Relaxed structures: VC

In VC, every C atom was replaced by B, N or Si. Each began in the structure of VC, and the atoms and the lattice relaxed within its symmetry.

VB (Fm-3m), relaxed in PBE (Quantum ESPRESSO):
{"group": "Fm-3m", "cell": {"a": 4.281}, "sites": [["B", "4b", 0, 0, 0.5], ["V", "4a", 0, 0, 0]]}

VSi (Fm-3m), unstable to distortion according to a learned potential, relaxed in PBE (Quantum ESPRESSO):
{"group": "Fm-3m", "cell": {"a": 4.886}, "sites": [["Si", "4b", 0, 0, 0.5], ["V", "4a", 0, 0, 0]]}

VN (Fm-3m), held on the lattice of VC, spin-polarized, relaxed in PBE (Quantum ESPRESSO):
{"group": "Fm-3m", "cell": {"a": 4.154}, "sites": [["N", "4b", 0, 0, 0.5], ["V", "4a", 0, 0, 0]]}
